Relaxed structures: NaLaIn2I6

In NaLaIn2I6, every In atom was replaced by Cu or Tl. Each began in the structure of NaLaIn2I6, and the atoms and the lattice relaxed within its symmetry.

NaLaIn2I6 (R3), relaxed in PBEsol (GPAW):
{"group": "R3", "cell": {"a": 8.391, "c": 21.185}, "sites": [["I", "9b", 0.0106, 0.3929, 0.7605], ["I", "9b", 0.0253, 0.72, 0.597], ["In", "3a", 0, 0, 0.1996], ["In", "3a", 0, 0, 0.7068], ["La", "3a", 0, 0, 0.5037], ["Na", "3a", 0, 0, 0.997]]}

NaLaIn2I6 (R3), relaxed in optPBE-vdW (VASP):
{"group": "R3", "cell": {"a": 8.597, "c": 21.492}, "sites": [["I", "9b", 0.0061, 0.3982, 0.7585], ["I", "9b", 0.0169, 0.6218, 0.261], ["In", "3a", 0, 0, 0.2056], ["In", "3a", 0, 0, 0.7122], ["La", "3a", 0, 0, 0.5041], ["Na", "3a", 0, 0, 0.9994]]}

NaLaIn2I6 (R3), relaxed in vdW-DF-C09 (SIESTA) (doubtful: it relaxed to a cell whose proportions differ from the given one's by over 8%):
{"group": "R3", "cell": {"a": 8.562, "c": 19.258}, "sites": [["I", "9b", 0.0211, 0.7277, 0.6007], ["I", "9b", 0.022, 0.4048, 0.7547], ["In", "3a", 0, 0, 0.2101], ["In", "3a", 0, 0, 0.7282], ["La", "3a", 0, 0, 0.4953], ["Na", "3a", 0, 0, 0.9798]]}

NaLaCu2I6 (R-3), relaxed in r2SCAN (GPAW):
{"group": "R-3", "cell": {"a": 7.715, "c": 22.545}, "sites": [["Cu", "6c", 0, 0, 0.2452], ["I", "18f", 0.0014, 0.3294, 0.2498], ["La", "3b", 0, 0, 0.5], ["Na", "3a", 0, 0, 0]]}

NaLaCu2I6 (R-3), relaxed in HSE06 (VASP):
{"group": "R-3", "cell": {"a": 7.715, "c": 23.048}, "sites": [["Cu", "6c", 0, 0, 0.2563], ["I", "18f", 0.0012, 0.6626, 0.4153], ["La", "3a", 0, 0, 0], ["Na", "3b", 0, 0, 0.5]]}

NaLaCu2I6 (R-3), relaxed in vdW-DF-C09 (SIESTA) (doubtful: it relaxed to a cell whose proportions differ from the given one's by over 8%):
{"group": "R-3", "cell": {"a": 7.718, "c": 20.553}, "sites": [["Cu", "6c", 0, 0, 0.2555], ["I", "18f", 0.0027, 0.3397, 0.9149], ["La", "3a", 0, 0, 0], ["Na", "3b", 0, 0, 0.5]]}

NaLaTl2I6 (R3), relaxed in optPBE-vdW (VASP):
{"group": "R3", "cell": {"a": 8.607, "c": 21.544}, "sites": [["I", "9b", 0.0638, 0.7158, 0.0732], ["I", "9b", 0.0657, 0.338, 0.5756], ["La", "3a", 0, 0, 0.4958], ["Na", "3a", 0, 0, 0.9999], ["Tl", "3a", 0, 0, 0.2859], ["Tl", "3a", 0, 0, 0.7922]]}

NaLaTl2I6 (R3), relaxed in vdW-DF-C09 (SIESTA) (doubtful: it relaxed to a cell whose proportions differ from the given one's by over 8%):
{"group": "R3", "cell": {"a": 8.537, "c": 19.612}, "sites": [["I", "9b", 0.0169, 0.4038, 0.7539], ["I", "9b", 0.0248, 0.727, 0.5999], ["La", "3a", 0, 0, 0.4977], ["Na", "3a", 0, 0, 0.9838], ["Tl", "3a", 0, 0, 0.2092], ["Tl", "3a", 0, 0, 0.7279]]}
